Relaxed structures: Pb3CdS2Se2

In Pb3CdS2Se2, one Cd atom in 4 was replaced by Ga or Ag. All runs used one cell of 32 atoms, in which the atoms and the lattice relaxed.

Pb3CdS2Se2 (R-3m), relaxed in r2SCAN+SOC:
{"group": "R-3m", "cell": {"a": 4.191, "c": 41.264}, "sites": [["Cd", "3a", 0, 0, 0], ["Pb", "3b", 0, 0, 0.5], ["Pb", "6c", 0, 0, 0.2565], ["S", "6c", 0, 0, 0.3677], ["Se", "6c", 0, 0, 0.1217]]}

Ga substituting for Cd in Pb3CdS2Se2 (R-3m), 1 in 4, relaxed in r2SCAN:
{"group": "R-3m", "cell": {"a": 8.379, "c": 41.249}, "sites": [["Cd", "9e", 0, 0.5, 0], ["Ga", "3a", 0, 0, 0], ["Pb", "3b", 0, 0, 0.5], ["Pb", "6c", 0, 0, 0.2582], ["Pb", "9d", 0, 0.5, 0.5], ["Pb", "18h", 0.0002, 0.5001, 0.7435], ["S", "6c", 0, 0, 0.3668], ["S", "18h", 0.0036, 0.5018, 0.6321], ["Se", "6c", 0, 0, 0.1215], ["Se", "18h", 0.0019, 0.5009, 0.8783]]}

Ga substituting for Cd in Pb3CdS2Se2 (R-3m), 1 in 4, relaxed in PBEsol:
{"group": "R-3m", "cell": {"a": 8.283, "c": 40.72}, "sites": [["Cd", "9e", 0, 0.5, 0], ["Ga", "3a", 0, 0, 0], ["Pb", "3b", 0, 0, 0.5], ["Pb", "6c", 0, 0, 0.2586], ["Pb", "9d", 0, 0.5, 0.5], ["Pb", "18h", 0.0003, 0.5001, 0.2567], ["S", "6c", 0, 0, 0.3663], ["S", "18h", 0.0058, 0.5029, 0.6324], ["Se", "6c", 0, 0, 0.1213], ["Se", "18h", 0.0026, 0.5013, 0.8785]]}

Ga substituting for Cd in Pb3CdS2Se2 (R-3m), 1 in 4, relaxed in r2SCAN+SOC:
{"group": "R-3m", "cell": {"a": 8.352, "c": 41.288}, "sites": [["Cd", "9e", 0, 0.5, 0], ["Ga", "3a", 0, 0, 0], ["Pb", "3b", 0, 0, 0.5], ["Pb", "6c", 0, 0, 0.2582], ["Pb", "9d", 0, 0.5, 0.5], ["Pb", "18h", 0.0003, 0.5001, 0.7437], ["S", "6c", 0, 0, 0.366], ["S", "18h", 0.0084, 0.5042, 0.6323], ["Se", "6c", 0, 0, 0.1213], ["Se", "18h", 0.0029, 0.5015, 0.8784]]}

Ag substituting for Cd in Pb3CdS2Se2 (R-3m), 1 in 4, relaxed in r2SCAN:
{"group": "R-3m", "cell": {"a": 8.384, "c": 41.103}, "sites": [["Ag", "3a", 0, 0, 0], ["Cd", "9e", 0, 0.5, 0], ["Pb", "3b", 0, 0, 0.5], ["Pb", "6c", 0, 0, 0.2585], ["Pb", "9d", 0, 0.5, 0.5], ["Pb", "18h", 0.0014, 0.5007, 0.7429], ["S", "6c", 0, 0, 0.369], ["S", "18h", 0.0089, 0.5045, 0.3676], ["Se", "6c", 0, 0, 0.1219], ["Se", "18h", 0.0011, 0.5006, 0.1215]]}

Ag substituting for Cd in Pb3CdS2Se2 (R-3m), 1 in 4, relaxed in PBEsol:
{"group": "R-3m", "cell": {"a": 8.284, "c": 40.551}, "sites": [["Ag", "3a", 0, 0, 0], ["Cd", "9e", 0, 0.5, 0], ["Pb", "3b", 0, 0, 0.5], ["Pb", "6c", 0, 0, 0.2588], ["Pb", "9d", 0, 0.5, 0.5], ["Pb", "18h", 0.0019, 0.501, 0.7426], ["S", "6c", 0, 0, 0.3683], ["S", "18h", 0.0041, 0.502, 0.3671], ["Se", "6c", 0, 0, 0.1217], ["Se", "18h", 0.0001, 0.5, 0.8788]]}

Ag substituting for Cd in Pb3CdS2Se2 (R-3m), 1 in 4, relaxed in r2SCAN+SOC:
{"group": "R-3m", "cell": {"a": 8.366, "c": 41.121}, "sites": [["Ag", "3a", 0, 0, 0], ["Cd", "9e", 0, 0.5, 0], ["Pb", "3b", 0, 0, 0.5], ["Pb", "6c", 0, 0, 0.2589], ["Pb", "9d", 0, 0.5, 0.5], ["Pb", "18h", 0.001, 0.5005, 0.7432], ["S", "6c", 0, 0, 0.369], ["S", "18h", 0.0088, 0.5044, 0.3675], ["Se", "6c", 0, 0, 0.122], ["Se", "18h", 0.0011, 0.5005, 0.1215]]}
